Relaxed structures: ScAg2GaS4

The Sc and Ga atoms of ScAg2GaS4 were arranged in different patterns on the sites that they share. All patterns used one cell of 24 atoms with 6 of these sites, and the atoms and the lattice relaxed.

ScAg2GaS4 (C2), I-4 order, relaxed in r2SCAN (VASP):
{"group": "C2", "cell": {"a": 8.107, "b": 11.124, "c": 5.732, "beta": 135.0}, "sites": [["Ag", "2a", 0, 0.9999, 0], ["Ag", "2b", 0, 0.75, 0.5], ["Ga", "2b", 0, 0.25, 0.5], ["S", "4c", 0.2221, 0.3693, 0.4864], ["S", "4c", 0.2356, 0.1307, 0.9577], ["Sc", "2a", 0, 0.5, 0]]}

ScAg2GaS4 (C2), I-4 order, relaxed in PBEsol (VASP):
{"group": "C2", "cell": {"a": 7.953, "b": 11.168, "c": 5.623, "beta": 134.99}, "sites": [["Ag", "2a", 0, 0.0001, 0], ["Ag", "2b", 0, 0.2497, 0.5], ["Ga", "2b", 0, 0.7501, 0.5], ["S", "4c", 0.2279, 0.6306, 0.9644], ["S", "4c", 0.2367, 0.8694, 0.5085], ["Sc", "2a", 0, 0.5, 0]]}

ScAg2GaS4 (P1), relaxed in PBEsol (VASP):
24
Lattice="-2.7865 2.7831 -5.4699 2.8536 -2.8505 -5.5389 -5.7112 -11.3381 -0.0349" pbc="T T T"
S -1.313 -4.148 -9.633
S -4.219 -7.251 -9.541
Ag -2.705 -5.734 -8.254
Ga -5.556 -8.543 -8.229
Ga 0.026 -2.926 -8.224
S -4.282 -9.849 -6.864
S -1.189 -1.559 -6.876
S -1.149 -7.015 -6.76
S -4.217 -4.36 -6.786
Sc -5.62 -11.378 -5.494
Ag -2.763 -8.413 -5.466
Ga 0.123 -5.607 -5.493
Sc -5.64 -5.778 -5.433
Ag -2.759 -2.883 -5.42
Ag -2.721 2.714 -5.447
S -4.055 -12.636 -4.114
S -1.187 -4.345 -4.139
S -4.205 -7.051 -3.959
S -1.421 1.177 -3.971
Ag -5.739 -8.574 -2.662
Sc -2.702 -5.623 -2.701
Ag 0.168 -2.758 -2.726
S -4.112 -10.051 -1.44
S -1.503 -1.443 -1.38

ScAg2GaS4 (C2), C2 order, relaxed in PBEsol (VASP):
{"group": "C2", "cell": {"a": 7.991, "b": 10.968, "c": 12.718, "beta": 108.24}, "sites": [["Ag", "2a", 0, 0.6775, 0], ["Ag", "2b", 0, 0.4288, 0.5], ["Ag", "4c", 0.1489, 0.1742, 0.3233], ["Ag", "4c", 0.162, 0.924, 0.8378], ["Ga", "2a", 0, 0.1735, 0], ["Ga", "4c", 0.1628, 0.4259, 0.8401], ["S", "4c", 0.0723, 0.5439, 0.1664], ["S", "4c", 0.0827, 0.8019, 0.6645], ["S", "4c", 0.0963, 0.0475, 0.1518], ["S", "4c", 0.0984, 0.3142, 0.6807], ["S", "4c", 0.2285, 0.2958, 0.989], ["S", "4c", 0.2448, 0.0607, 0.5027], ["Sc", "2b", 0, 0.9291, 0.5], ["Sc", "4c", 0.1625, 0.6785, 0.3273]]}
